ErAgOS (I-4m2)

The starting structure is that of LiErO2 (I4_1/amd), with Li replaced by Ag and half of the O replaced by S in one ordered arrangement.

Structure relaxed by PBE in a DFT program. Also run on that structure: r2SCAN. Relaxed separately: the machine-learned potential SevenNet-l3i5.

Computing times, on virtual CPUs of a shared Intel Xeon (Granite Rapids) server
Method | k-points | One run
PBE | 8×8×8 | 89 s on 8 CPUs
r2SCAN | 8×8×8 | 5.2 min on 4 CPUs
SevenNet-l3i5 | n/a | under 1 s on 1 CPU
One run is the wall time to compute the 8-atom cell from scratch, at fixed geometry with those k-points, plus any analysis of its bands, orbitals and charges, which differs between methods.

A machine-learned potential finds that this structure, once disturbed, distorts and gains at least 184 meV per atom. The density of states is a broadened average over interpolated bands, and can be 20% or more from the value at the Fermi level itself. The orbitals' densities at the program's own Fermi level add up to more than the PBE density of states. Two such values in three are over 10% too low, and some by half. The formation energy's elemental references include the S8 molecule. PBE: Without U the 4f levels lie too near the Fermi level. r2SCAN: Without U the 4f levels lie too near the Fermi level. The spins were started parallel, and another order may lie lower.

Formation energy (eV/atom): PBE gives −1.433, SevenNet-l3i5 gives −1.534
Spin moment per atom (μB): PBE gives 0.71, r2SCAN gives 0.72
Volume per atom (Å³): PBE gives 18.02, SevenNet-l3i5 gives 17.89
Density of states at E_F (states/eV per atom): PBE gives 0.91, r2SCAN gives 0.71

It has no band gap in PBE, and the states at the Fermi level are mainly Er f. The hybrid HSE06 in a DFT program has no result, as its electronic state failed the program's own checks.

At 0 K, SevenNet-l3i5 finds it unstable, with imaginary vibration at the zone centre (down to 240i cm⁻¹).

data_ErAgOS
_symmetry_space_group_name_H-M 'I-4m2'
_symmetry_Int_Tables_number 119
_cell_length_a 5.178
_cell_length_b 5.178
_cell_length_c 10.754
_cell_angle_alpha 90
_cell_angle_beta 90
_cell_angle_gamma 90
loop_
_atom_site_label
_atom_site_fract_x
_atom_site_fract_y
_atom_site_fract_z
O1 0 0.5 0.039
S1 0 0 0.2478
Ag1 0 0 0
Ag2 0.5 0 0.25
Er1 0 0 0.5
Er2 0 0.5 0.25